Relaxed structures: W2MoSi6

One point defect at a time was put into W2MoSi6: Si vacancy (next to 3 Mo, 5 Si and 2 W); Si vacancy (next to 1 Mo, 5 Si and 4 W); Si-on-W antisite. The perfect cell has 27 atoms. Its lattice was held, and the atoms relaxed.

W2MoSi6 (Fmmm), relaxed in r2SCAN (VASP):
{"group": "Fmmm", "cell": {"a": 4.541, "b": 7.809, "c": 13.619}, "sites": [["Mo", "4a", 0, 0, 0], ["Si", "8h", 0, 0.1649, 0.5], ["Si", "16m", 0, 0.1651, 0.1665], ["W", "8i", 0, 0, 0.3336]]}

A neutral Si vacancy (next to 3 Mo, 5 Si and 2 W) in W2MoSi6 (Fmmm), 27-atom cell, relaxed in r2SCAN (VASP):
{"group": "Fmm2", "cell": {"a": 13.619, "b": 13.624, "c": 7.809}, "sites": [["Mo", "4a", 0, 0, 0.0103], ["Mo", "8c", 0, 0.1711, 0.4966], ["Si", "4a", 0, 0, 0.3488], ["Si", "8c", 0, 0.1645, 0.8326], ["Si", "8c", 0, 0.1662, 0.1675], ["Si", "8d", 0.1634, 0, 0.8318], ["Si", "8d", 0.1658, 0, 0.1676], ["Si", "16e", 0.1623, 0.1627, 0.6643], ["Si", "16e", 0.1665, 0.1668, 0.3336], ["W", "8d", 0.1712, 0, 0.4967], ["W", "16e", 0.1672, 0.1672, 0.9997]]}

A neutral Si vacancy (next to 1 Mo, 5 Si and 4 W) in W2MoSi6 (Fmmm), 27-atom cell, relaxed in r2SCAN (VASP):
26
Lattice="0 7.8087 0 0 3.9043 -6.8096 -6.8118 3.9043 0" pbc="T T T"
Si -6.757 10.432 -6.758
Si -2.325 10.432 -6.758
Si -4.541 14.309 -6.804
Si -4.541 9.12 -6.744
W -2.206 3.931 -4.54
Si -2.275 6.498 -4.544
W -4.541 7.723 -4.539
W -0.064 7.836 -4.54
Si -6.749 9.124 -4.546
Si -2.334 9.124 -4.546
Si -4.541 12.893 -4.541
Si -6.808 14.307 -4.544
Si -0.003 1.302 -2.263
W -0.008 3.906 -2.263
Si -2.268 5.206 -2.263
Si -4.541 6.497 -2.266
W -2.262 7.81 -2.263
Si -4.541 9.121 -2.316
Si -6.757 10.43 -2.322
Si -2.326 10.43 -2.322
W -4.541 3.931 -2.208
Mo -4.541 7.837 -0.065
Mo -2.259 3.904 -0.011
Si -0.002 5.203 -0.003
Mo -0.011 7.808 -0.011
Si -2.268 9.108 -0.003

A neutral Si-on-W antisite in W2MoSi6 (Fmmm), 27-atom cell, relaxed in r2SCAN (VASP):
{"group": "Fmm2", "cell": {"a": 7.809, "b": 13.624, "c": 13.619}, "sites": [["Mo", "4a", 0, 0, 0.9982], ["Mo", "8c", 0, 0.1666, 0.4975], ["Si", "4a", 0, 0, 0.3645], ["Si", "8d", 0.159, 0, 0.1691], ["Si", "8d", 0.1695, 0, 0.8338], ["Si", "8d", 0.1738, 0, 0.5114], ["Si", "16e", 0.1646, 0.1698, 0.3292], ["Si", "16e", 0.1653, 0.1669, 0.997], ["Si", "16e", 0.1662, 0.1665, 0.664], ["W", "4a", 0, 0, 0.6677], ["W", "8c", 0, 0.1652, 0.8306], ["W", "8c", 0, 0.1682, 0.162]]}
